Relaxed structures: In7GaSb8

One point defect at a time was put into In7GaSb8: In vacancy (site 1 of 5); Ga-on-Sb antisite (site 2 of 6). The perfect cell has 32 atoms. Its lattice was held, and the atoms relaxed.

In7GaSb8 (Pmm2), relaxed in r2SCAN+D3(BJ)-ATM:
{"group": "Pmm2", "cell": {"a": 4.583, "b": 9.168, "c": 12.924}, "sites": [["Ga", "1b", 0, 0.5, 0.4994], ["In", "1a", 0, 0, 0.0008], ["In", "1a", 0, 0, 0.5], ["In", "1b", 0, 0.5, 0.9992], ["In", "2h", 0.5, 0.2537, 0.2541], ["In", "2h", 0.5, 0.2545, 0.7459], ["Sb", "1c", 0.5, 0, 0.1294], ["Sb", "1c", 0.5, 0, 0.6252], ["Sb", "1d", 0.5, 0.5, 0.1248], ["Sb", "1d", 0.5, 0.5, 0.6124], ["Sb", "2g", 0, 0.2506, 0.873], ["Sb", "2g", 0, 0.2601, 0.3814]]}

A neutral In vacancy (site 1 of 5) in In7GaSb8 (Pmm2), 32-atom cell, relaxed in r2SCAN:
{"group": "Amm2", "cell": {"a": 9.213, "b": 9.206, "c": 25.984}, "sites": [["Ga", "2b", 0.5, 0, 0.2481], ["Ga", "2b", 0.5, 0, 0.7508], ["In", "2a", 0, 0, 0.0035], ["In", "2a", 0, 0, 0.2505], ["In", "2a", 0, 0, 0.75], ["In", "2b", 0.5, 0, 0.497], ["In", "2b", 0.5, 0, 0.9996], ["In", "8f", 0.2437, 0.2485, 0.624], ["In", "8f", 0.2539, 0.2409, 0.376], ["Sb", "4c", 0.2273, 0, 0.4438], ["Sb", "4c", 0.2487, 0, 0.9366], ["Sb", "4c", 0.2571, 0, 0.189], ["Sb", "4c", 0.2606, 0, 0.6903], ["Sb", "4d", 0, 0.2246, 0.5567], ["Sb", "4d", 0, 0.2496, 0.8136], ["Sb", "4e", 0.5, 0.2469, 0.3074], ["Sb", "4e", 0.5, 0.2479, 0.5627]]}

A neutral In vacancy (site 1 of 5) in In7GaSb8 (Pmm2), 32-atom cell, relaxed in PBEsol:
{"group": "Amm2", "cell": {"a": 9.171, "b": 9.158, "c": 25.808}, "sites": [["Ga", "2b", 0.5, 0, 0.2472], ["Ga", "2b", 0.5, 0, 0.7516], ["In", "2a", 0, 0, 0.0053], ["In", "2a", 0, 0, 0.2503], ["In", "2a", 0, 0, 0.7502], ["In", "2b", 0.5, 0, 0.4959], ["In", "2b", 0.5, 0, 0.9997], ["In", "8f", 0.2404, 0.2472, 0.6231], ["In", "8f", 0.2539, 0.238, 0.3769], ["Sb", "4c", 0.219, 0, 0.4468], ["Sb", "4c", 0.2473, 0, 0.9367], ["Sb", "4c", 0.2559, 0, 0.1878], ["Sb", "4c", 0.2606, 0, 0.6903], ["Sb", "4d", 0, 0.214, 0.5533], ["Sb", "4d", 0, 0.25, 0.3141], ["Sb", "4e", 0.5, 0.2453, 0.3079], ["Sb", "4e", 0.5, 0.2469, 0.5627]]}

A neutral In vacancy (site 1 of 5) in In7GaSb8 (Pmm2), 32-atom cell, relaxed in r2SCAN+D3(BJ)-ATM:
{"group": "Amm2", "cell": {"a": 9.168, "b": 9.166, "c": 25.849}, "sites": [["Ga", "2b", 0.5, 0, 0.2477], ["Ga", "2b", 0.5, 0, 0.7511], ["In", "2a", 0, 0, 0.0045], ["In", "2a", 0, 0, 0.2504], ["In", "2a", 0, 0, 0.75], ["In", "2b", 0.5, 0, 0.4964], ["In", "2b", 0.5, 0, 0.9997], ["In", "8f", 0.2425, 0.248, 0.6237], ["In", "8f", 0.254, 0.2399, 0.3763], ["Sb", "4c", 0.2234, 0, 0.4448], ["Sb", "4c", 0.248, 0, 0.9366], ["Sb", "4c", 0.2569, 0, 0.1886], ["Sb", "4c", 0.2608, 0, 0.6903], ["Sb", "4d", 0, 0.2203, 0.5556], ["Sb", "4d", 0, 0.2497, 0.8137], ["Sb", "4e", 0.5, 0.2463, 0.3075], ["Sb", "4e", 0.5, 0.2475, 0.5626]]}

A neutral Ga-on-Sb antisite (site 2 of 6) in In7GaSb8 (Pmm2), 32-atom cell, relaxed in r2SCAN:
32
Lattice="9.2062 0 0 0 9.2131 0 -4.6031 0 12.9919" pbc="T T T"
In 4.624 0 0.007
In 9.185 0 0.007
Sb 2.302 4.607 1.614
Sb 6.905 4.607 1.618
Sb 2.302 0 1.667
Sb 6.905 0 1.709
In 2.302 2.33 3.299
In 6.905 2.352 3.321
In 2.302 6.883 3.299
In 6.905 6.861 3.321
Sb 0.006 2.384 4.973
Sb 4.597 2.384 4.973
Sb 0.006 6.829 4.973
Sb 4.597 6.829 4.973
Ga -0.006 4.607 6.492
Ga 4.609 4.607 6.492
In -0.132 0 6.562
In 4.735 0 6.562
Sb -2.302 4.607 7.981
Sb 2.302 4.607 7.966
Ga -2.302 0 8.09
Sb 2.302 0 8.07
In -2.302 2.205 9.648
In -2.302 7.008 9.648
In 2.302 2.319 9.677
In 2.302 6.894 9.677
Sb -0.009 2.307 11.324
Sb 4.612 2.307 11.324
Sb -0.009 6.906 11.324
Sb 4.612 6.906 11.324
In -0.003 4.607 12.98
In 4.606 4.607 12.98

A neutral Ga-on-Sb antisite (site 2 of 6) in In7GaSb8 (Pmm2), 32-atom cell, relaxed in PBEsol:
32
Lattice="9.1582 0 0 0 9.1707 0 -4.5791 0 12.9038" pbc="T T T"
In 4.6 0 0.003
In 9.137 0 0.003
Sb 2.29 4.585 1.609
Sb 6.869 4.585 1.609
Sb 2.29 0 1.65
Sb 6.869 0 1.695
In 2.29 2.313 3.278
In 6.869 2.337 3.299
In 6.869 6.834 3.299
In 2.29 6.858 3.278
Sb 0.006 2.37 4.943
Sb 4.573 2.37 4.943
Sb 0.006 6.801 4.943
Sb 4.573 6.801 4.943
In -0.13 0 6.522
In 4.71 0 6.522
Ga -0.005 4.585 6.452
Ga 4.584 4.585 6.452
Sb -2.29 4.585 7.923
Sb 2.29 4.585 7.911
Ga -2.29 0 8.045
Sb 2.29 0 8.016
In -2.29 2.208 9.572
In 2.29 2.312 9.611
In 2.29 6.859 9.611
In -2.29 6.963 9.572
Sb -0.013 2.297 11.242
Sb 4.592 2.297 11.242
Sb -0.013 6.874 11.242
Sb 4.592 6.874 11.242
In -4.575 4.585 12.892
In -0.004 4.585 12.892

A neutral Ga-on-Sb antisite (site 2 of 6) in In7GaSb8 (Pmm2), 32-atom cell, relaxed in r2SCAN+D3(BJ)-ATM:
32
Lattice="9.1655 0 0 0 9.1681 0 -4.5828 0 12.9245" pbc="T T T"
In 4.604 0 0.007
In 9.144 0 0.007
Sb 2.291 4.584 1.606
Sb 6.874 4.584 1.608
Sb 2.291 0 1.658
Sb 6.874 0 1.701
In 2.291 2.318 3.284
In 6.874 2.341 3.305
In 6.874 6.828 3.305
In 2.291 6.85 3.284
Sb 0.006 2.373 4.949
Sb 4.577 2.373 4.949
Sb 0.006 6.795 4.949
Sb 4.577 6.795 4.949
In -0.135 0 6.528
In 4.718 0 6.528
Ga -0.007 4.584 6.462
Ga 4.59 4.584 6.462
Sb -2.291 4.584 7.942
Sb 2.291 4.584 7.923
Ga -2.291 0 8.048
Sb 2.291 0 8.024
In -2.291 2.192 9.594
In 2.291 2.308 9.625
In 2.291 6.86 9.625
In -2.291 6.976 9.594
Sb -0.01 2.295 11.263
Sb 4.593 2.295 11.263
Sb -0.01 6.873 11.263
Sb 4.593 6.873 11.263
In -0.003 4.584 12.912
In 4.586 4.584 12.912
